Relaxed structures: Ti3VC4

In Ti3VC4, every V atom was replaced by Cr, Zr or Hf. Each began in the structure of Ti3VC4, and the atoms and the lattice relaxed within its symmetry.

Ti3VC4 (Cmmm), relaxed in PBEsol (GPAW):
{"group": "Cmmm", "cell": {"a": 6.022, "b": 8.5, "c": 3.006}, "sites": [["C", "4h", 0.244, 0.5, 0.5], ["C", "4i", 0, 0.2532, 0], ["Ti", "2a", 0, 0, 0], ["Ti", "4f", 0.25, 0.25, 0.5], ["V", "2b", 0, 0.5, 0]]}

Ti3CrC4 (Cmmm), spin-polarized, relaxed in PBEsol (GPAW):
{"group": "Cmmm", "cell": {"a": 5.986, "b": 8.453, "c": 2.988}, "sites": [["C", "4h", 0.2404, 0.5, 0.5], ["C", "4i", 0, 0.2534, 0], ["Cr", "2b", 0, 0.5, 0], ["Ti", "2a", 0, 0, 0], ["Ti", "4f", 0.25, 0.25, 0.5]]}

Ti3ZrC4 (Cmmm), relaxed in r2SCAN (VASP):
{"group": "Cmmm", "cell": {"a": 6.275, "b": 8.871, "c": 3.143}, "sites": [["C", "4h", 0.2388, 0, 0.5], ["C", "4i", 0, 0.2445, 0], ["Ti", "2a", 0, 0, 0], ["Ti", "4f", 0.25, 0.25, 0.5], ["Zr", "2b", 0, 0.5, 0]]}

Ti3ZrC4 (Cmmm), relaxed in PBEsol (GPAW):
{"group": "Cmmm", "cell": {"a": 6.218, "b": 8.792, "c": 3.115}, "sites": [["C", "4h", 0.2388, 0, 0.5], ["C", "4i", 0, 0.2445, 0], ["Ti", "2a", 0, 0, 0], ["Ti", "4f", 0.25, 0.25, 0.5], ["Zr", "2b", 0, 0.5, 0]]}

Ti3HfC4 (Cmmm), relaxed in PBEsol (GPAW):
{"group": "Cmmm", "cell": {"a": 6.201, "b": 8.77, "c": 3.107}, "sites": [["C", "4h", 0.2402, 0, 0.5], ["C", "4i", 0, 0.2451, 0], ["Hf", "2b", 0, 0.5, 0], ["Ti", "2a", 0, 0, 0], ["Ti", "4f", 0.25, 0.25, 0.5]]}

Ti3ZrC4 (Cmmm), held on the lattice of Ti3VC4, relaxed in r2SCAN (VASP):
{"group": "Cmmm", "cell": {"a": 6.065, "b": 8.558, "c": 3.028}, "sites": [["C", "4h", 0.2376, 0, 0.5], ["C", "4i", 0, 0.244, 0], ["Ti", "2a", 0, 0, 0], ["Ti", "4f", 0.25, 0.25, 0.5], ["Zr", "2b", 0, 0.5, 0]]}

Ti3ZrC4 (Cmmm), held on the lattice of Ti3VC4, relaxed in PBEsol (GPAW):
{"group": "Cmmm", "cell": {"a": 6.022, "b": 8.5, "c": 3.006}, "sites": [["C", "4h", 0.2376, 0, 0.5], ["C", "4i", 0, 0.244, 0], ["Ti", "2a", 0, 0, 0], ["Ti", "4f", 0.25, 0.25, 0.5], ["Zr", "2b", 0, 0.5, 0]]}
